Ir2ZnGa (P4/mmm)

This crystal was modelled from Ir2ZnAl (P4/mmm) by replacing Al by Ga.

r2SCAN: meta-GGA DFT (our DFT code), gave the structure
HSE06: hybrid DFT (our DFT code), relaxed for itself

Computing times, on virtual CPUs of a shared Intel Xeon server
Method | k-points | One run
r2SCAN (our DFT code) | 12×12×6 | 50 s on 1 CPU
r2SCAN-L (VASP) | 12×12×6 | not given
r2SCAN+SOC (our DFT code) | 12×12×6 | 97 s on 1 CPU
HSE06 (our DFT code) | 10×10×5 | 66 s on 2 CPUs
HISS+SOC (our DFT code) | 10×10×5 | 2.6 min on 8 CPUs
One run is the wall time to compute the 4-atom cell from scratch, at fixed geometry with those k-points, plus any analysis of its bands, orbitals and charges, which differs between methods.

The plasma energy is the unscreened one, from the bands' slopes on the Fermi surface, which was sampled on a fine grid of its own, and not on the k-mesh. It is not the plasmon's energy, which is shifted by transitions between bands. Among metals that have been measured, Drude fits to optical data mostly come within 10% of such values for simple and noble metals. They are up to about 40% lower for transition metals and their compounds, and lower still for strongly correlated ones. The mean over directions is a root mean square. Spin-orbit coupling can matter with Ir: in tests on metals with 5d elements, it lowered the plasma energy by 5% typically and 17% at most. The resistivity is only the part that phonons cause in a perfect, ordered crystal, by the Boltzmann equation with harmonic phonons and no thermal expansion. In tests, half of 74 compounds measured 1.1 to 2 times r2SCAN's value, or 1.2 to 2.1 times PBEsol's, in part from their defects. A quarter measured more, carbides often several times as much, and a few about a third less than was computed. Spin-orbit coupling is left out, and can matter with Ir: in tests with Ta, W, Re, Ir and Pt, leaving it out put the resistivity 4 to 36% low. The mean over directions is the inverse of the mean conductivity, and is near a polycrystal's value. HSE06 tends to make a metal's bands too wide and its moments too large, so a GGA is often nearer to measurement.

Property | r2SCAN | HSE06
Formation energy (eV/atom) | −0.390 | −0.493
Volume per atom (Å³) | 13.63 | 13.64
Resistivity from phonons at 300 K (mean over directions), in μΩ cm | 3.05 | n/a
Drude plasma energy (mean over directions), in eV | 6.87 | n/a

It has no band gap in r2SCAN, and the states at the Fermi level are mainly Ir d. It has none in HSE06 or HISS+SOC either.

At 0 K, r2SCAN finds no imaginary vibration in a supercell of 128 atoms.

The crystal is tetragonal (P4/mmm). Its primitive cell in JSON:
{"lattice_angstrom": [[3.0088, 0.0, 0.0], [0.0, 3.0088, 0.0], [0.0, 0.0, 6.0218]], "species": ["Ga", "Zn", "Ir", "Ir"], "fractional": [[0.5, 0.5, 0.5], [0.5, 0.5, 0.0], [0.0, 0.0, 0.254], [0.0, 0.0, 0.746]]}